Magnetic moments of Lu2MnAl (Pbcm)

The starting structure is that of SmAl (Pbcm), with the Al on one of its sites replaced by Mn, and Sm replaced by Lu.

VASP relaxed the atoms and the lattice in PBE, with PBE PAW potentials (Al, Mn_pv, Lu_3), a 520 eV cutoff, Gaussian smearing of 0.1 eV and 5×3×5 k-points along the computed cell's own vectors. The spins are collinear and spin–orbit coupling is left out, so no moment has an orbital part. An atom's moment is the part within a sphere round it, so the atoms' moments needn't add up to the cell's. In a test, such moments on V to Ni lay typically 0.2 to 0.4 μB from measured ordered moments. In a test, a search of spin orders like the one below ended with antiparallel spins for three in four known antiferromagnets, and with parallel ones for seven in eight ferromagnets.

Computing times, on virtual CPUs of a shared server
Method | k-points | Work | Runs | Total CPU time
PBE (VASP) | 5×3×5 | 1 cell of 16 atoms, relaxed | 13 | 6.3 h
A total includes any relaxation, mostly from another method's geometry, and further runs for band edges, spin states, other properties or references, whose cells and meshes can differ.

The PBE formation energy is against the pure elements, each relaxed by the same method, and has no fitted corrections. In a test on known compounds, such values lay typically 0.05 eV per atom from measured enthalpies, and over 0.18 in one case of ten. It doesn't show whether the crystal is stable against other compounds.

The crystal is orthorhombic (Pbcm). Its 16-atom cell in fractional coordinates:
a, b, c = 5.755, 11.129, 5.362 Å; α, β, γ = 90°, 90°, 90°
Al 0.1674 0.604 0.25
Al 0.8326 0.104 0.25
Al 0.1674 0.896 0.75
Al 0.8326 0.396 0.75
Mn 0.4332 0.75 0
Mn 0.5668 0.25 0
Mn 0.4332 0.75 0.5
Mn 0.5668 0.25 0.5
Lu 0.6627 0.5172 0.25
Lu 0.8827 0.8321 0.25
Lu 0.3373 0.0172 0.25
Lu 0.1173 0.3321 0.25
Lu 0.8827 0.6679 0.75
Lu 0.6627 0.9828 0.75
Lu 0.1173 0.1679 0.75
Lu 0.3373 0.4828 0.75

Spin moments in μB, in the same order of atoms:
PBE: 0.00 0.00 0.00 0.00 3.10 −3.10 −3.10 3.10 0.00 0.00 0.00 0.00 0.00 0.00 0.00 0.00

Net spin moment of the 16-atom cell: PBE gives 0.00 μB
Formation energy: PBE gives −0.140 eV/atom
Volume: PBE gives 21.47 Å³ per atom

In PBE the state given has antiparallel spins that cancel, and no gap or one of under 0.1 eV. Its spins started with sizes of 4 μB on Mn. The crystal was first relaxed from a start with parallel spins, and two other patterns of signs were then tried at that geometry. The lower lay 76 meV per atom of Mn below the first state, so it was relaxed in its turn and is the one given. The first had parallel spins, with a net moment of 11.23 μB for this cell. An order that wasn't tried may lie lower. The relaxation kept the symmetry of the atoms and their starting spins. Any distortions of under 0.02 Å were then averaged out.